RuNi3Cu4 (Cmm2)

This crystal was derived from CoNi3Cu4 (Cmm2; itself made from Ni by substitution) by replacing Co by Ru.

r2SCAN: meta-GGA DFT, gave the structure
HSE06: hybrid DFT, relaxed for itself
PBEsol: plane-wave DFT, relaxed for itself
MACE-MPA-0: machine-learned potential, relaxed for itself

Computing times, on virtual CPUs of a shared AMD EPYC server
Method | k-points | One run
r2SCAN | 10×10×8 | 3.4 min on 4 CPUs
PBEsol | 10×10×8 | 2.6 min on 2 CPUs
HSE06 | 8×8×7 | 3.6 min on 16 CPUs
HISS | 8×8×7 | 2.8 min on 16 CPUs
MACE-MPA-0 | n/a | under 1 s on 1 CPU
PBEsol+DMFT (w2dynamics) | 10×10×8 | not given
One run is the wall time to compute the 8-atom cell from scratch, at fixed geometry with those k-points, plus any analysis of its bands, orbitals and charges, which differs between methods. DMFT's k-points and times are for primitive cells, which can have fewer atoms, and one run covers its bands and all the iterations of its loop.

r2SCAN tends to overstate a metal's moments. HSE06 tends to make a metal's bands too wide and its moments too large, so a GGA is often nearer to measurement. The density of states is a broadened average over interpolated bands, and can be 20% or more from the value at the Fermi level itself. The spins were started parallel, and another order may lie lower.

The crystal is orthorhombic, Cmm2 (No. 35), with a = 5.095 Å, b = 7.063 Å, c = 5.106 Å. Its sites are Ru 2b (0, 1/2, 0.769); Ni 4c (1/4, 1/4, 0.001), 2a (0, 0, 0.239); Cu 2b (0, 1/2, 0.262), 4c (1/4, 1/4, 0.493), 2a (0, 0, 0.743).

Property | r2SCAN | HSE06 | PBEsol | MACE-MPA-0
Formation energy (eV/atom) | 0.137 | n/a | 0.131 | 0.123
Spin moment per atom (μB) | 0.40 | 0.56 | 0.13 | n/a
Volume per atom (Å³) | 11.48 | n/a | 11.28 | 11.90
Bulk modulus (GPa) | 190 | n/a | 208 | 163
Density of states at E_F (states/eV per atom) | 0.92 | 0.26 | 1.21 | n/a
Shear modulus (GPa) | 70 | n/a | 78 | 66
Debye temperature from elasticity (K) | 400 | n/a | 420 | 390
Highest phonon at Γ (cm⁻¹) | n/a | n/a | 297 | 252

It has no band gap in r2SCAN, and the states at the Fermi level are mainly Ni d and Ru d. It has none in HSE06 or HISS either. Dynamical mean-field theory (PBEsol+DMFT in w2dynamics; U = 8.5 eV and J = 0.93 eV on Ni d; U = 4.7 eV and J = 0.62 eV on Ru d) describes the paramagnet at 600 K. Such results depend on U and J. The paramagnet is a Fermi liquid. It has a mass enhancement of 1.8 and no large unscreened d moment.

At 0 K, PBEsol finds no imaginary vibration at the zone centre. In r2SCAN it is unstable against its elements.